PbHg3SeTe3 (R3m)

This crystal was modelled from MgHg3SeTe3 (R3m; itself made from HgTe by substitution) by replacing Mg by Pb.

Structure relaxed by r2SCAN in our DFT code. Relaxed separately: the hybrid HSE06 (our DFT code), PBEsol (our DFT code) and the machine-learned potential PET-OMat-S.

Computing times, on virtual CPUs of a shared AMD EPYC server
Method | k-points | One run
r2SCAN (our DFT code) | 6×6×6 | 2.8 min on 1 CPU
r2SCAN (VASP) | 6×6×6 | not given
PBEsol (our DFT code) | 6×6×6 | 58 s on 1 CPU
revTPSS (VASP) | 6×6×6 | not given
PBE0 (VASP) | 4×4×4 | not given
HSE06 (our DFT code) | 4×4×4 | 61 s on 4 CPUs
PET-OMat-S | n/a | under 1 s on 1 CPU
One run is the wall time to compute the 8-atom cell from scratch, at fixed geometry with those k-points, plus any analysis of its bands, orbitals and charges, which differs between methods. Semilocal runs correct the energies, forces and stresses of HSE06 (our DFT code) for a coarse k-mesh, and a single run's time leaves them out.

A machine-learned potential finds that this structure, once disturbed, distorts and gains at least 40 meV per atom. Spin-orbit coupling is left out of the properties listed below, though the crystal holds Hg, Pb and Te. The HSE06 k-mesh is coarse, which can put its gap about 0.1 eV off.

data_PbHg3SeTe3
_symmetry_space_group_name_H-M 'R3m'
_symmetry_Int_Tables_number 160
_cell_length_a 4.581
_cell_length_b 4.581
_cell_length_c 48.368
_cell_angle_alpha 90
_cell_angle_beta 90
_cell_angle_gamma 120
loop_
_atom_site_label
_atom_site_fract_x
_atom_site_fract_y
_atom_site_fract_z
Pb1 0 0 0.7522
Se1 0 0 0.5661
Te1 0 0 0.0531
Te2 0 0 0.8226
Te3 0 0 0.3071
Hg1 0 0 0.9927
Hg2 0 0 0.5097
Hg3 0 0 0.2465

At 0 K, r2SCAN finds a vibration that is very soft or unstable.

Property | Method and value
Band gap (eV) | r2SCAN gives 0.00, HSE06 gives 0.25, PBEsol gives 0.00
Formation energy (eV/atom) | r2SCAN gives −0.205, HSE06 gives −0.256, PBEsol gives −0.123, PET-OMat-S gives −0.168
Volume per atom (Å³) | r2SCAN gives 36.62, HSE06 gives 36.52, PBEsol gives 35.54, PET-OMat-S gives 37.92
Highest TO phonon at Γ (cm⁻¹) | r2SCAN gives 145, PBEsol gives 150, PET-OMat-S gives 138

It has no band gap in r2SCAN. PBE0 typically makes a semiconductor's gap 0.5 eV too wide. The hybrid PBE0 in the program VASP disagrees on the band gap, giving 0.76 eV.